Relaxed structures: BaO3

Films of BaO3 with (010) faces were cut to different thicknesses. Each has the bulk's composition, and bare surfaces. The in-plane lattice was held at the bulk's, and all atoms relaxed.

BaO3 (Aea2), relaxed in optB88-vdW (CP2K):
{"group": "Aea2", "cell": {"a": 6.034, "b": 7.23, "c": 6.402}, "sites": [["Ba", "4a", 0, 0, 0.996], ["O", "4a", 0, 0, 0.4701], ["O", "8b", 0.1015, 0.1444, 0.6069]]}

The (010) surface of BaO3 (Aea2), 3.6 Å film, relaxed in HSE06 (our DFT code):
8
Lattice="6.4003 0 0 0 6.0231 0 0 0 15.0516" pbc="T T F"
O 3.904 3.698 6.598
O 0.704 5.337 6.598
Ba 3.082 0 7.526
O 6.262 0 7.526
O 3.062 3.012 7.526
Ba 6.282 3.012 7.526
O 0.704 0.686 8.453
O 3.904 2.325 8.453

The (010) surface of BaO3 (Aea2), 3.6 Å film, relaxed in PBEsol (our DFT code):
8
Lattice="6.3 0 0 0 5.8272 0 0 0 15.0516" pbc="T T F"
O 3.841 3.525 6.527
O 0.691 5.216 6.527
Ba 3.059 0 7.526
O 6.143 0 7.526
O 2.993 2.914 7.526
Ba 6.209 2.914 7.526
O 0.691 0.612 8.524
O 3.841 2.302 8.524

The (010) surface of BaO3 (Aea2), 3.6 Å film, relaxed in r2SCAN (our DFT code):
8
Lattice="6.3324 0 0 0 5.8645 0 0 0 15.0516" pbc="T T F"
O 3.855 3.525 6.512
O 0.689 5.272 6.512
Ba 3.092 0 7.526
O 6.168 0 7.526
O 3.002 2.932 7.526
Ba 6.259 2.932 7.526
O 0.689 0.592 8.54
O 3.855 2.34 8.54

The (010) surface of BaO3 (Aea2), 3.6 Å film, relaxed in r2SCAN+D3(BJ) (our DFT code):
8
Lattice="6.2939 0 0 0 5.8205 0 0 0 15.0516" pbc="T T F"
O 3.828 3.476 6.496
O 0.681 5.255 6.496
Ba 3.087 0 7.526
O 6.123 0 7.526
O 2.977 2.91 7.526
Ba 6.234 2.91 7.526
O 0.681 0.566 8.555
O 3.828 2.345 8.555

The (010) surface of BaO3 (Aea2), 7.1 Å film, relaxed in HSE06 (our DFT code):
16
Lattice="6.4003 0 0 0 6.0231 0 0 0 18.6177" pbc="T T F"
O 3.902 3.606 6.666
O 0.702 5.429 6.666
O 6.245 0.044 7.597
O 3.045 2.968 7.597
Ba 6.345 3.05 7.572
Ba 3.145 5.985 7.572
O 0.66 0.682 8.59
O 3.86 2.33 8.59
O 0.66 3.693 10.028
O 3.86 5.341 10.028
Ba 6.345 0.038 11.045
Ba 3.145 2.973 11.045
O 6.245 3.056 11.021
O 3.045 5.979 11.021
O 3.902 0.594 11.952
O 0.702 2.417 11.952

The (010) surface of BaO3 (Aea2), 7.1 Å film, relaxed in PBEsol (our DFT code):
16
Lattice="6.3 0 0 0 5.8272 0 0 0 18.6177" pbc="T T F"
O 3.827 3.433 6.588
O 0.677 5.308 6.588
O 6.126 0.027 7.591
O 2.976 2.887 7.591
Ba 6.265 2.94 7.55
Ba 3.115 5.801 7.55
O 0.665 0.627 8.631
O 3.815 2.286 8.631
O 0.665 3.541 9.987
O 3.815 5.2 9.987
O 6.126 2.94 11.027
O 2.976 5.801 11.027
Ba 6.265 0.026 11.067
Ba 3.115 2.888 11.067
O 3.827 0.519 12.03
O 0.677 2.395 12.03

The (010) surface of BaO3 (Aea2), 7.1 Å film, relaxed in r2SCAN (our DFT code):
16
Lattice="6.3324 0 0 0 5.8645 0 0 0 18.6177" pbc="T T F"
O 3.818 3.417 6.569
O 0.651 5.38 6.569
Ba 6.31 2.949 7.518
Ba 3.144 5.848 7.518
O 6.154 0.025 7.623
O 2.988 2.907 7.623
O 0.689 0.627 8.636
O 3.855 2.305 8.636
O 0.689 3.559 9.982
O 3.855 5.238 9.982
O 6.154 2.957 10.994
O 2.988 5.84 10.994
Ba 6.31 0.017 11.099
Ba 3.144 2.915 11.099
O 3.818 0.485 12.049
O 0.651 2.448 12.049

The (010) surface of BaO3 (Aea2), 7.1 Å film, relaxed in r2SCAN+D3(BJ) (our DFT code):
16
Lattice="6.2939 0 0 0 5.8205 0 0 0 18.6177" pbc="T T F"
O 3.78 3.364 6.557
O 0.633 5.366 6.557
Ba 6.282 2.921 7.507
Ba 3.135 5.81 7.507
O 6.111 0.02 7.64
O 2.964 2.89 7.64
O 0.694 0.612 8.647
O 3.841 2.298 8.647
O 0.694 3.522 9.971
O 3.841 5.208 9.971
O 6.111 2.93 10.978
O 2.964 5.8 10.978
Ba 6.282 0.011 11.111
Ba 3.135 2.9 11.111
O 3.78 0.454 12.06
O 0.633 2.456 12.06

The (010) surface of BaO3 (Aea2), 7.1 Å film, relaxed in optB88-vdW (CP2K):
16
Lattice="6.4017 0 0 0 6.0319 0 0 0 18.6177" pbc="T T F"
O 3.846 3.534 6.542
O 0.645 5.513 6.542
Ba 6.373 3.036 7.511
Ba 3.172 6.011 7.511
O 6.21 0.039 7.624
O 3.009 2.977 7.624
O 0.727 0.693 8.642
O 3.928 2.323 8.642
O 0.727 3.709 9.976
O 3.928 5.339 9.976
O 6.21 3.054 10.993
O 3.009 5.993 10.993
Ba 6.373 0.02 11.106
Ba 3.172 2.996 11.106
O 3.846 0.519 12.075
O 0.645 2.497 12.075

The (010) surface of BaO3 (Aea2), 10.7 Å film, relaxed in HSE06 (our DFT code):
24
Lattice="6.4003 0 0 0 6.0231 0 0 0 22.1838" pbc="T T F"
O 3.936 3.621 6.698
O 0.736 5.413 6.698
O 6.291 0.036 7.638
O 3.091 2.976 7.638
Ba 6.377 3.034 7.598
Ba 3.177 6.001 7.598
O 0.722 0.676 8.615
O 3.922 2.335 8.615
O 0.582 3.622 10.113
O 3.782 5.412 10.113
O 2.948 0 11.092
Ba 6.292 0 11.092
Ba 3.092 3.012 11.092
O 6.149 3.012 11.092
O 3.782 0.611 12.071
O 0.582 2.401 12.071
O 3.922 3.688 13.568
O 0.722 5.347 13.568
O 3.091 3.047 14.546
O 6.291 5.987 14.546
Ba 3.177 0.022 14.586
Ba 6.377 2.989 14.586
O 0.736 0.61 15.486
O 3.936 2.402 15.486

The (010) surface of BaO3 (Aea2), 10.7 Å film, relaxed in PBEsol (our DFT code):
24
Lattice="6.3 0 0 0 5.8272 0 0 0 22.1838" pbc="T T F"
O 3.873 3.452 6.597
O 0.723 5.289 6.597
O 6.179 0.021 7.604
Ba 0.003 2.93 7.562
O 3.029 2.893 7.604
Ba 3.153 5.811 7.562
O 0.728 0.618 8.633
O 3.878 2.295 8.633
O 0.562 3.474 10.065
O 3.712 5.267 10.065
O 2.869 0 11.092
Ba 6.192 0 11.092
Ba 3.042 2.914 11.092
O 6.019 2.914 11.092
O 3.712 0.56 12.118
O 0.562 2.354 12.118
O 3.878 3.532 13.551
O 0.728 5.209 13.551
Ba 3.153 0.016 14.622
Ba 0.003 2.897 14.622
O 3.029 2.935 14.58
O 6.179 5.806 14.58
O 0.723 0.538 15.587
O 3.873 2.376 15.587

The (010) surface of BaO3 (Aea2), 10.7 Å film, relaxed in r2SCAN (our DFT code):
24
Lattice="6.3324 0 0 0 5.8645 0 0 0 22.1838" pbc="T T F"
O 3.867 3.441 6.551
O 0.701 5.355 6.551
Ba 0.016 2.943 7.514
Ba 3.182 5.853 7.514
O 6.206 0.019 7.602
O 3.04 2.913 7.602
O 0.747 0.614 8.61
O 3.913 2.318 8.61
O 0.564 3.48 10.055
O 3.73 5.317 10.055
O 2.883 0 11.092
Ba 6.232 0 11.092
Ba 3.065 2.932 11.092
O 6.049 2.932 11.092
O 3.73 0.548 12.129
O 0.564 2.384 12.129
O 3.913 3.547 13.573
O 0.747 5.25 13.573
O 3.04 2.951 14.582
O 6.206 5.846 14.582
Ba 3.182 0.011 14.67
Ba 0.016 2.921 14.67
O 0.701 0.509 15.633
O 3.867 2.423 15.633

The (010) surface of BaO3 (Aea2), 10.7 Å film, relaxed in r2SCAN+D3(BJ) (our DFT code):
24
Lattice="6.2939 0 0 0 5.8205 0 0 0 22.1838" pbc="T T F"
O 3.836 3.393 6.532
O 0.689 5.337 6.532
Ba 0.028 2.92 7.504
Ba 3.175 5.811 7.504
O 6.164 0.017 7.604
O 3.017 2.893 7.604
O 0.75 0.597 8.613
O 3.897 2.313 8.613
O 0.555 3.443 10.047
O 3.702 5.288 10.047
O 2.856 0 11.092
Ba 6.196 0 11.092
Ba 3.049 2.91 11.092
O 6.003 2.91 11.092
O 3.702 0.533 12.136
O 0.555 2.377 12.136
O 3.897 3.507 13.57
O 0.75 5.223 13.57
O 3.017 2.927 14.579
O 6.164 5.803 14.579
Ba 3.175 0.01 14.68
Ba 0.028 2.901 14.68
O 0.689 0.483 15.651
O 3.836 2.427 15.651

The (010) surface of BaO3 (Aea2), 10.7 Å film, relaxed in optB88-vdW (CP2K):
24
Lattice="6.4017 0 0 0 6.0319 0 0 0 22.1838" pbc="T T F"
O 3.885 3.542 6.533
O 0.684 5.505 6.533
Ba 0.015 3.026 7.501
Ba 3.216 6.022 7.501
O 6.268 0.039 7.631
O 3.067 2.977 7.631
O 0.801 0.689 8.631
O 4.001 2.327 8.631
O 0.574 3.628 10.046
O 3.775 5.419 10.046
O 2.9 0 11.092
Ba 6.277 0 11.092
Ba 3.076 3.016 11.092
O 6.101 3.016 11.092
O 3.775 0.612 12.137
O 0.574 2.403 12.137
O 4.001 3.705 13.552
O 0.801 5.343 13.552
O 3.067 3.055 14.553
O 6.268 5.993 14.553
Ba 3.216 0.01 14.683
Ba 0.015 3.006 14.683
O 0.684 0.526 15.651
O 3.885 2.49 15.651

The (010) surface of BaO3 (Aea2), 14.3 Å film, relaxed in HSE06 (our DFT code):
32
Lattice="6.4003 0 0 0 6.0231 0 0 0 25.75" pbc="T T F"
O 3.955 3.617 6.717
O 0.755 5.418 6.717
Ba 6.396 3.039 7.617
Ba 3.196 5.996 7.617
O 6.31 0.043 7.656
O 3.11 2.968 7.656
O 0.741 0.683 8.633
O 3.942 2.329 8.633
O 0.601 3.638 10.13
O 3.801 5.397 10.13
Ba 6.31 0.014 11.109
Ba 3.11 2.997 11.109
O 6.174 3.023 11.116
O 2.974 6.012 11.116
O 3.816 0.597 12.088
O 0.616 2.415 12.088
O 3.816 3.608 13.662
O 0.616 5.426 13.662
O 6.174 0.011 14.634
O 2.974 3.001 14.634
Ba 6.31 3.026 14.641
Ba 3.11 6.009 14.641
O 0.601 0.626 15.62
O 3.801 2.385 15.62
O 0.741 3.694 17.117
O 3.942 5.34 17.117
Ba 6.396 0.027 18.133
Ba 3.196 2.985 18.133
O 6.31 3.055 18.094
O 3.11 5.98 18.094
O 3.955 0.605 19.033
O 0.755 2.406 19.033

The (010) surface of BaO3 (Aea2), 14.3 Å film, relaxed in PBEsol (our DFT code):
32
Lattice="6.3 0 0 0 5.8272 0 0 0 25.75" pbc="T T F"
O 3.886 3.448 6.596
O 0.736 5.293 6.596
O 6.193 0.025 7.603
Ba 0.018 2.934 7.561
O 3.043 2.888 7.603
Ba 3.168 5.807 7.561
O 0.742 0.625 8.631
O 3.892 2.289 8.631
O 0.599 3.492 10.057
O 3.749 5.249 10.057
Ba 6.223 0.01 11.093
Ba 3.073 2.904 11.093
O 6.056 2.924 11.084
O 2.906 5.816 11.084
O 3.751 0.541 12.11
O 0.601 2.372 12.11
O 3.751 3.455 13.64
O 0.601 5.286 13.64
O 6.056 0.011 14.666
O 2.906 2.903 14.666
Ba 6.223 2.923 14.657
Ba 3.073 5.817 14.657
O 0.599 0.578 15.693
O 3.749 2.336 15.693
O 0.742 3.538 17.119
O 3.892 5.203 17.119
O 6.193 2.939 18.147
O 3.043 5.802 18.147
Ba 0.018 0.02 18.189
Ba 3.168 2.893 18.189
O 3.886 0.534 19.154
O 0.736 2.379 19.154

The (010) surface of BaO3 (Aea2), 14.3 Å film, relaxed in r2SCAN (our DFT code):
32
Lattice="6.3324 0 0 0 5.8645 0 0 0 25.75" pbc="T T F"
O 3.88 3.434 6.531
O 0.713 5.363 6.531
Ba 0.033 2.945 7.487
Ba 3.199 5.852 7.487
O 6.222 0.023 7.586
O 3.056 2.909 7.586
O 0.765 0.622 8.591
O 3.932 2.31 8.591
O 0.605 3.504 10.017
O 3.771 5.293 10.017
O 6.083 2.943 11.043
O 2.917 5.854 11.043
Ba 6.262 0.006 11.074
Ba 3.096 2.926 11.074
O 3.758 0.521 12.091
O 0.592 2.411 12.091
O 3.758 3.453 13.659
O 0.592 5.344 13.659
O 6.083 0.011 14.707
O 2.917 2.922 14.707
Ba 6.262 2.939 14.676
Ba 3.096 5.858 14.676
O 0.605 0.572 15.733
O 3.771 2.361 15.733
O 0.765 3.555 17.159
O 3.932 5.242 17.159
O 6.222 2.955 18.164
O 3.056 5.842 18.164
Ba 0.033 0.013 18.262
Ba 3.199 2.92 18.262
O 3.88 0.502 19.219
O 0.713 2.43 19.219

The (010) surface of BaO3 (Aea2), 14.3 Å film, relaxed in r2SCAN+D3(BJ) (our DFT code):
32
Lattice="6.2939 0 0 0 5.8205 0 0 0 25.75" pbc="T T F"
O 3.846 3.383 6.512
O 0.699 5.348 6.512
Ba 0.046 2.919 7.473
Ba 3.193 5.812 7.473
O 6.181 0.021 7.591
O 3.034 2.889 7.591
O 0.772 0.607 8.594
O 3.919 2.303 8.594
O 0.603 3.47 10.002
O 3.75 5.261 10.002
O 6.038 2.92 11.029
O 2.891 5.811 11.029
Ba 6.228 0.004 11.074
Ba 3.081 2.906 11.074
O 3.726 0.501 12.091
O 0.579 2.409 12.091
O 3.726 3.412 13.659
O 0.579 5.319 13.659
O 6.038 0.01 14.721
O 2.891 2.901 14.721
Ba 6.228 2.914 14.676
Ba 3.081 5.817 14.676
O 0.603 0.56 15.748
O 3.75 2.35 15.748
O 0.772 3.517 17.156
O 3.919 5.214 17.156
O 6.181 2.932 18.159
O 3.034 5.799 18.159
Ba 0.046 0.009 18.277
Ba 3.193 2.902 18.277
O 3.846 0.473 19.238
O 0.699 2.438 19.238

The (010) surface of BaO3 (Aea2), 14.3 Å film, relaxed in optB88-vdW (CP2K):
32
Lattice="6.4017 0 0 0 6.0319 0 0 0 25.75" pbc="T T F"
O 3.94 3.537 6.513
O 0.74 5.51 6.513
Ba 0.058 3.026 7.474
Ba 3.259 6.022 7.474
O 6.313 0.05 7.599
O 3.113 2.966 7.599
O 0.84 0.693 8.612
O 4.041 2.323 8.612
O 0.588 3.644 10.014
O 3.789 5.404 10.014
Ba 6.284 0.01 11.066
Ba 3.083 3.006 11.066
O 6.107 3.026 11.054
O 2.907 6.022 11.054
O 3.779 0.593 12.103
O 0.578 2.423 12.103
O 3.779 3.609 13.647
O 0.578 5.439 13.647
O 6.107 0.01 14.696
O 2.907 3.006 14.696
Ba 6.284 3.026 14.684
Ba 3.083 6.022 14.684
O 0.588 0.628 15.736
O 3.789 2.388 15.736
O 0.84 3.709 17.138
O 4.041 5.339 17.138
O 6.313 3.066 18.151
O 3.113 5.982 18.151
Ba 0.058 0.01 18.276
Ba 3.259 3.006 18.276
O 3.94 0.521 19.237
O 0.74 2.495 19.237
